Relaxed structures: Co

Films of Co with (111) faces were cut to different thicknesses. Each has the bulk's composition, and bare surfaces. The in-plane lattice was held at the bulk's, and all atoms relaxed.

The (111) surface of Co (Fm-3m), 4.1 Å film, spin-polarized, relaxed in PBE (VASP):
2
Lattice="2.4877 0 0 -1.2438 2.1544 0 0 0 15.0312" pbc="T T F"
Co 1.244 0.718 6.559
Co 0 1.436 8.472

The (111) surface of Co (Fm-3m), 16.2 Å film, spin-polarized, relaxed in PBE (VASP):
8
Lattice="2.4877 0 0 -1.2438 2.1544 0 0 0 27.2181" pbc="T T F"
Co 1.244 0.718 6.541
Co 0 1.436 8.504
Co 0 0 10.576
Co 1.244 0.718 12.584
Co 0 1.436 14.634
Co 0 0 16.642
Co 1.244 0.718 18.714
Co 0 1.436 20.677
